In7Sn (P-6m2)

This crystal was modelled from In7Bi (P-6m2; itself made from Mg7Bi by substitution) by replacing Bi by Sn. Relaxed with PBEsol (VASP) in place of PBEsol (GPAW), this cell has proportions that differ by 6%, so its geometry is uncertain.

How was it computed?
The geometry is from PBEsol (GPAW, 550 eV cutoff) under symmetry constraints. Values from the machine-learned potential PET-MAD-S 1.6 and TPSS (VASP) follow a separate relaxation.

Computing times, on virtual CPUs of a shared server
Method | k-points | One run
PBEsol (GPAW) | 7×7×7 | 2.7 min on 2 CPUs
TPSS (VASP) | 7×7×7 | not given
PET-MAD-S 1.6 | n/a | under 1 s on 1 CPU
One run is the wall time to compute the 8-atom cell from scratch, at fixed geometry with those k-points, plus any analysis of its bands, orbitals and charges, which differs between methods.

The density of states is a broadened average over interpolated bands, and can be 20% or more from the value at the Fermi level itself. In a related crystal, the density of states at E_F still moved on a denser k-mesh.

Where are the atoms?
data_In7Sn
_symmetry_space_group_name_H-M 'P-6m2'
_symmetry_Int_Tables_number 187
_cell_length_a 6.583
_cell_length_b 6.583
_cell_length_c 5.447
_cell_angle_alpha 90
_cell_angle_beta 90
_cell_angle_gamma 120
loop_
_atom_site_label
_atom_site_fract_x
_atom_site_fract_y
_atom_site_fract_z
In1 0.5005 0.001 0.5
In2 0.1675 0.335 0
In3 0.6667 0.3333 0
Sn1 0 0 0.5

What does the calculation predict?
Formation energy (eV/atom): PBEsol gives 0.017, PET-MAD-S 1.6 gives 0.042
Volume per atom (Å³): PBEsol gives 25.56, PET-MAD-S 1.6 gives 26.20, TPSS gives 26.51
Density of states at E_F (states/eV per atom): PBEsol gives 0.55, TPSS gives 0.51

It has no band gap in PBEsol, and the states at the Fermi level are mainly In p and In s.

What is known of its stability?
At 0 K, PET-MAD-S 1.6 finds a vibration that is very soft or unstable.